Triclinic BaCu2SnS3Se from first principles

BaCu2SnS3Se was modelled from BaAg2SnS3Se (P1) by replacing Ag by Cu.

Structure relaxed by HSE06 in our DFT code. Also run on that structure: G0W0@r2SCAN (VASP). Relaxed separately: r2SCAN (our DFT code).

Computing times, on virtual CPUs of a shared Intel Xeon server
Method | k-points | One run
HSE06 (our DFT code) | 3×3×3 | 5.1 min on 1 CPU
r2SCAN (our DFT code) | 5×5×5 | 2.5 min on 4 CPUs
G0W0@r2SCAN (VASP) | 3×3×3 | not given
evGW@r2SCAN (VASP) | 2×2×2 | not given
One run is the wall time to compute the 8-atom cell from scratch, at fixed geometry with those k-points, plus any analysis of its bands, orbitals and charges, which differs between methods. Semilocal runs correct the energies, forces and stresses of HSE06 (our DFT code) for a coarse k-mesh, and a single run's time leaves them out.

The G0W0@r2SCAN gap is rough, as its basis and k-mesh aren't fully converged. The formation energy's elemental references include the S8 molecule. The HSE06 k-mesh is coarse, which can put its gap about 0.05 eV off.

Triclinic, P1 (No. 1), with a = 6.312 Å, b = 6.373 Å, c = 6.565 Å, α = 107.9°, β = 100.6°, γ = 119.2°
S (0.621, 0.419, 0.513), (0.091, 0.544, 0.182), (0.734, 0.896, 0.190)
Se (0.273, 0.080, 0.837)
Cu (0.034, 0.128, 0.065), (0.437, 0.974, 0.305)
Sn (0.688, 0.494, 0.186)
Ba (0.182, 0.484, 0.677)

Sn has 3 S at 2.41 to 2.42 and 1 Se at 2.53 Å.

Property | Method and value
Band gap (eV) | HSE06 gives 2.13, G0W0@r2SCAN gives 1.69, r2SCAN gives 1.11
Formation energy (eV/atom) | HSE06 gives −0.930, r2SCAN gives −0.933
Volume per atom (Å³) | HSE06 gives 25.10, r2SCAN gives 24.87
Harmonic-mean electron mass (m_e) | r2SCAN gives 0.279
Harmonic-mean hole mass (m_e) | r2SCAN gives 0.59

evGW@r2SCAN tends to overestimate gaps. The self-consistent evGW@r2SCAN in the program VASP gives a band gap of 2.12 eV. Local-orbital PBEsol+D3(BJ) in the program SIESTA disagrees on the harmonic-mean hole mass, giving 1.45 m_e. PBEsol in our DFT code disagrees on the harmonic-mean hole mass, giving 0.35 m_e.

At 0 K, HSE06 finds no imaginary vibration at the zone centre.